Relaxed structures: PbZnSSe

In PbZnSSe, every Zn atom was replaced by Mg, Sn or Hg. Each began in the structure of PbZnSSe, and the atoms and the lattice relaxed within its symmetry.

PbMgSSe (P4/mmm), unstable to distortion according to a learned potential, relaxed in PBEsol (VASP):
{"group": "P4/mmm", "cell": {"a": 4.026, "c": 5.81}, "sites": [["Mg", "1a", 0, 0, 0], ["Pb", "1d", 0.5, 0.5, 0.5], ["S", "1b", 0, 0, 0.5], ["Se", "1c", 0.5, 0.5, 0]]}

PbSnSSe (P4/mmm), unstable to distortion according to a learned potential, relaxed in PBEsol (VASP):
{"group": "P4/mmm", "cell": {"a": 4.189, "c": 5.947}, "sites": [["Pb", "1d", 0.5, 0.5, 0.5], ["S", "1b", 0, 0, 0.5], ["Se", "1c", 0.5, 0.5, 0], ["Sn", "1a", 0, 0, 0]]}

PbSnSSe (P4/mmm), held on the lattice of PbZnSSe, relaxed in PBEsol (VASP):
{"group": "P4/mmm", "cell": {"a": 3.95, "c": 5.746}, "sites": [["Pb", "1d", 0.5, 0.5, 0.5], ["S", "1b", 0, 0, 0.5], ["Se", "1c", 0.5, 0.5, 0], ["Sn", "1a", 0, 0, 0]]}
